Computed properties of InGa6N2Sb5 (R3m)

This crystal was built from InGa6As2Sb5 (R3m; itself made from GaSb by substitution) by replacing As by N.

PBEsol: plane-wave DFT (VASP), gave the structure
SevenNet-l3i5: machine-learned potential, relaxed for itself

Computing times, on virtual CPUs of a shared server
Method | k-points | One run
PBEsol (VASP) | 8×8×8 | 3.1 min on 12 CPUs
r2SCAN (VASP) | 8×8×8 | 22 min on 16 CPUs
SevenNet-l3i5 | n/a | under 1 s on 1 CPU
One run is the wall time to compute the 14-atom cell from scratch, at fixed geometry with those k-points, plus any analysis of its bands, orbitals and charges, which differs between methods.

A machine-learned potential finds that this structure, once disturbed, distorts and gains at least 173 meV per atom. The density of states is a broadened average over interpolated bands, and can be 20% or more from the value at the Fermi level itself.

data_InGa6N2Sb5
_symmetry_space_group_name_H-M 'R3m'
_symmetry_Int_Tables_number 160
_cell_length_a 4.077
_cell_length_b 4.077
_cell_length_c 70.718
_cell_angle_alpha 90
_cell_angle_beta 90
_cell_angle_gamma 120
loop_
_atom_site_label
_atom_site_fract_x
_atom_site_fract_y
_atom_site_fract_z
Ga1 0 0 0.9899
Ga2 0 0 0.2709
Ga3 0 0 0.5721
Ga4 0 0 0.8718
Ga5 0 0 0.1522
Ga6 0 0 0.4338
N1 0 0 0.599
N2 0 0 0.8986
In1 0 0 0.7132
Sb1 0 0 0.309
Sb2 0 0 0.1889
Sb3 0 0 0.4708
Sb4 0 0 0.7526
Sb5 0 0 0.0272

Formation energy (eV/atom): PBEsol gives 0.166, SevenNet-l3i5 gives 0.123
Volume per atom (Å³): PBEsol gives 24.24, SevenNet-l3i5 gives 24.61
Density of states within 0.4 eV of E_F (states/eV per atom): PBEsol gives 0.16

It has no band gap in PBEsol, and the states at the Fermi level are mainly Sb p, N p and Ga s. Local-orbital PBE+D3 in the program CP2K has no result, as it failed a test of convergence.

At 0 K, SevenNet-l3i5 finds it unstable, with imaginary vibration at the zone centre (down to 173i cm⁻¹). In PBEsol it is unstable against its elements.